Relaxed structures: InPS4

One point defect at a time was put into InPS4: In-on-P antisite; S vacancy; S interstitial. The perfect cell has 30 atoms. Its lattice was held, and the atoms relaxed.

A neutral In-on-P antisite in InPS4 (I-4), 30-atom cell, relaxed in LDA:
{"group": "I-4", "cell": {"a": 12.333, "c": 8.909}, "sites": [["In", "2b", 0, 0, 0.5], ["In", "2c", 0, 0.5, 0.25], ["In", "8g", 0.0957, 0.7888, 0.7538], ["P", "8g", 0.0962, 0.3001, 0.0121], ["S", "8g", 0.0364, 0.6338, 0.9109], ["S", "8g", 0.0426, 0.1688, 0.1305], ["S", "8g", 0.0698, 0.1595, 0.6286], ["S", "8g", 0.0797, 0.6664, 0.364], ["S", "8g", 0.2166, 0.2407, 0.8754]]}

A neutral S vacancy in InPS4 (I-4), 30-atom cell, relaxed in LDA:
29
Lattice="0 0 -8.9092 -8.273 2.7577 4.4546 2.7577 8.273 -4.4546" pbc="T T T"
In -0.033 5.505 -8.915
S -1.499 3.861 -7.781
S 1.466 7.12 -7.794
S -4.16 7.226 -7.799
S -0.999 9.478 -7.245
P -0.128 2.727 -6.785
P -5.509 8.322 -6.719
P 0.368 8.17 -6.425
S 1.021 4.054 -5.727
S -4.39 9.686 -5.692
S -1.121 1.353 -5.645
S -6.534 6.945 -5.594
S -4.467 4.078 -5.521
S -0.925 6.86 -5.488
In 2.472 8.268 -4.758
In -2.723 8.273 -4.53
In -2.702 2.767 -4.384
S -7.16 4.441 -3.577
S -4.114 6.579 -3.371
S 1.331 6.545 -3.34
S -1.347 4.489 -3.25
P -2.764 5.557 -2.228
S -3.857 4.182 -1.179
S -1.711 6.925 -1.134
S -3.864 9.651 -1.121
In -5.561 5.527 -0.004
S -4.168 1.691 1.167
S -6.9 3.83 1.206
P -5.532 2.73 2.274

A neutral S interstitial in InPS4 (I-4), 30-atom cell, relaxed in LDA:
31
Lattice="0 0 -8.9092 -8.273 2.7577 4.4546 2.7577 8.273 -4.4546" pbc="T T T"
In 0.042 5.718 -9.09
S -1.295 3.953 -7.87
S -4.095 7.223 -7.796
S -1.366 9.309 -7.824
S 1.424 7.262 -7.714
P 0.015 2.88 -6.748
P -0.008 8.275 -6.695
P -5.393 8.195 -6.581
S -1.057 1.464 -5.736
S -1.085 6.881 -5.674
S -4.451 4.164 -5.613
S 1.058 4.21 -5.596
S -6.534 6.888 -5.571
S -4.43 9.636 -5.533
In -2.74 2.777 -4.464
In -8.198 2.973 -4.547
In -2.69 8.237 -4.378
S 1.611 6.489 -3.514
S -4.183 6.545 -3.397
S -6.835 4.586 -3.335
S -1.429 4.491 -3.238
S 0.024 7.102 -2.361
P -2.914 5.469 -2.204
S -4.029 4.051 -1.26
S -1.81 1.421 -1.099
S -3.831 9.714 -1.15
S -2.177 6.823 -0.856
In -5.549 5.54 -0.006
S -4.133 1.741 1.158
S -6.918 3.854 1.165
P -5.515 2.797 2.217
